Relaxed structures: MgCeNi4

In MgCeNi4, one Mg atom in 8 was replaced by Li or Ca. All runs used one cell of 48 atoms, in which the atoms and the lattice relaxed.

Li substituting for Mg in MgCeNi4 (F-43m), 1 in 8, spin-polarized, relaxed in PBEsol:
{"group": "F-43m", "cell": {"a": 13.833}, "sites": [["Ce", "16e", 0.1248, 0.1248, 0.1248], ["Ce", "16e", 0.1288, 0.1288, 0.6288], ["Li", "4d", 0.25, 0.25, 0.75], ["Mg", "4c", 0.25, 0.25, 0.25], ["Mg", "24f", 0, 0, 0.2524], ["Ni", "16e", 0.0628, 0.0628, 0.4372], ["Ni", "16e", 0.0631, 0.0631, 0.9369], ["Ni", "48h", 0.0626, 0.1866, 0.8134], ["Ni", "48h", 0.063, 0.1868, 0.3132]]}

Ca substituting for Mg in MgCeNi4 (F-43m), 1 in 8, spin-polarized, relaxed in PBEsol:
{"group": "F-43m", "cell": {"a": 13.886}, "sites": [["Ca", "4d", 0.25, 0.25, 0.75], ["Ce", "16e", 0.1237, 0.1237, 0.6237], ["Ce", "16e", 0.1253, 0.1253, 0.1253], ["Mg", "4c", 0.25, 0.25, 0.25], ["Mg", "24f", 0, 0, 0.2494], ["Ni", "16e", 0.0628, 0.0628, 0.9372], ["Ni", "16e", 0.0632, 0.0632, 0.4368], ["Ni", "48h", 0.0608, 0.1859, 0.8141], ["Ni", "48h", 0.0633, 0.1869, 0.3131]]}
